Computed properties of LaCu3 (R-3m)

This crystal was derived from SrCu3 (R-3m) by replacing Sr by La.

We optimised the atoms and lattice with plane-wave r2SCAN in our DFT code, keeping the symmetry. For comparison we relaxed it with the hybrid HSE06 (our DFT code).

Computing times, on virtual CPUs of a shared AMD EPYC server
Method | k-points | One run
r2SCAN (our DFT code) | 11×11×11 | 39 s on 1 CPU
r2SCAN+SOC (our DFT code) | 11×11×11 | 1.9 min on 1 CPU
HSE06 (our DFT code) | 9×9×9 | 45 s on 6 CPUs
One run is the wall time to compute the 4-atom cell from scratch, at fixed geometry with those k-points, plus any analysis of its bands, orbitals and charges, which differs between methods.

The plasma energy is the unscreened one, from the bands' slopes on the Fermi surface, which was sampled on a fine grid of its own, and not on the k-mesh. It is not the plasmon's energy, which is shifted by transitions between bands. Among metals that have been measured, Drude fits to optical data mostly come within 10% of such values for simple and noble metals. They are up to about 40% lower for transition metals and their compounds, and lower still for strongly correlated ones. The mean over directions is a root mean square, and can be far from the value in any one direction: here the values in the basal plane and along c differ by a factor of up to 1.6. The resistivity is only the part that phonons cause in a perfect, ordered crystal, by the Boltzmann equation with harmonic phonons and no thermal expansion. In tests, half of 74 compounds measured 1.1 to 2 times r2SCAN's value, or 1.2 to 2.1 times PBEsol's, in part from their defects. A quarter measured more, carbides often several times as much, and a few about a third less than was computed. The mean over directions is the inverse of the mean conductivity, and is near a polycrystal's value. HSE06 tends to make a metal's bands too wide and its moments too large, so a GGA is often nearer to measurement.

Property | r2SCAN | HSE06
Formation energy (eV/atom) | −0.144 | −0.155
Volume per atom (Å³) | 18.63 | 19.24
Resistivity from phonons at 300 K (mean over directions), in μΩ cm | 31.41 | n/a
Drude plasma energy (mean over directions), in eV | 4.64 | n/a

It has no band gap in r2SCAN. It has none in HSE06 either. GAM in the program VASP disagrees on the formation energy, giving 0.038 eV/atom.

At 0 K, r2SCAN finds no imaginary vibration in a supercell of 256 atoms.

The crystal is trigonal (R-3m). Its primitive cell in extended XYZ format, in Å:
4
Lattice="-4.1996 0 0 2.0998 -3.637 0 2.0998 1.2123 4.878" pbc="T T T"
Cu 2.1 -1.212 2.439
Cu 0 0 2.902
Cu 0 -2.425 1.976
La 0 0 0